Relaxed structures: RhCu2

Films of RhCu2 with (001) faces were cut to different thicknesses. Each has the bulk's composition, and bare surfaces. The in-plane lattice was held at the bulk's, and all atoms relaxed.

The (001) surface of RhCu2 (I4/mmm), 5.5 Å film, relaxed in PBE (VASP):
3
Lattice="2.6591 0 0 0 2.6591 0 0 0 16.7217" pbc="T T F"
Cu 0 0 6.561
Rh 1.33 1.33 8.361
Cu 0 0 10.16

The (001) surface of RhCu2 (I4/mmm), 10.9 Å film, relaxed in PBE (VASP):
6
Lattice="2.6591 0 0 0 2.6591 0 0 0 22.1733" pbc="T T F"
Cu 0 0 6.571
Rh 1.33 1.33 8.369
Cu 0 0 10.228
Cu 1.33 1.33 11.945
Rh 0 0 13.804
Cu 1.33 1.33 15.603

The (001) surface of RhCu2 (I4/mmm), 16.4 Å film, relaxed in PBE (VASP):
9
Lattice="2.6591 0 0 0 2.6591 0 0 0 27.6249" pbc="T T F"
Cu 0 0 6.582
Rh 1.33 1.33 8.38
Cu 0 0 10.237
Cu 1.33 1.33 11.957
Rh 0 0 13.812
Cu 1.33 1.33 15.667
Cu 0 0 17.388
Rh 1.33 1.33 19.245
Cu 0 0 21.043

The (001) surface of RhCu2 (I4/mmm), 21.8 Å film, relaxed in PBE (VASP):
12
Lattice="2.6591 0 0 0 2.6591 0 0 0 33.0765" pbc="T T F"
Cu 0 0 6.581
Rh 1.33 1.33 8.38
Cu 0 0 10.238
Cu 1.33 1.33 11.961
Rh 0 0 13.819
Cu 1.33 1.33 15.675
Cu 0 0 17.401
Rh 1.33 1.33 19.257
Cu 0 0 21.115
Cu 1.33 1.33 22.839
Rh 0 0 24.697
Cu 1.33 1.33 26.496
